Hf3Zr3CN5 (Cm)

The starting structure is that of HfN (P6_3/mmc), with 1/6 of the N replaced by C and 1/2 of the Hf replaced by Zr in one ordered arrangement.

We optimised the atoms and lattice with plane-wave PBE in VASP, keeping the symmetry. For comparison we relaxed it with the machine-learned potential PET-MAD-S 1.6.

Computing times, on virtual CPUs of a shared server
Method | k-points | One run
PBE (VASP) | 9×9×4 | 2.3 min on 4 CPUs
TPSS (VASP) | 9×9×4 | 3.1 min on 8 CPUs
PET-MAD-S 1.6 | n/a | under 1 s on 1 CPU
One run is the wall time to compute the 12-atom cell from scratch, at fixed geometry with those k-points, plus any analysis of its bands, orbitals and charges, which differs between methods.

The formation energy's elemental references include diamond-cubic C. The density of states is a broadened average over interpolated bands, and can be 20% or more from the value at the Fermi level itself.

The crystal is monoclinic (Cm). Its primitive cell in extended XYZ format, in Å:
12
Lattice="0 -3.1885 0 6.1338 1.5943 0 -2.4253 0 7.4057" pbc="T T T"
C 3.713 -1.594 7.387
N 0.055 0 6.193
N 1.243 -1.594 2.465
N 3.634 -1.594 1.2
N 2.48 0 4.953
N -1.21 -1.594 3.724
Zr 5.346 0 1.422
Zr 3.281 -1.594 3.496
Zr 0.431 0 3.914
Hf 1.672 -1.594 6.367
Hf 2.035 0 1.035
Hf -1.641 -1.594 5.979

Property | PBE | PET-MAD-S 1.6
Formation energy (eV/atom) | −1.573 | −1.792
Volume per atom (Å³) | 12.07 | 11.94
Bulk modulus (GPa) | n/a | 239
Density of states within 0.4 eV of E_F (states/eV per atom) | 0.26 | n/a

It has no band gap in PBE, and the states at the Fermi level are mainly Zr d and Hf d.

At 0 K, PET-MAD-S 1.6 finds no imaginary vibration in a supercell of 24 atoms.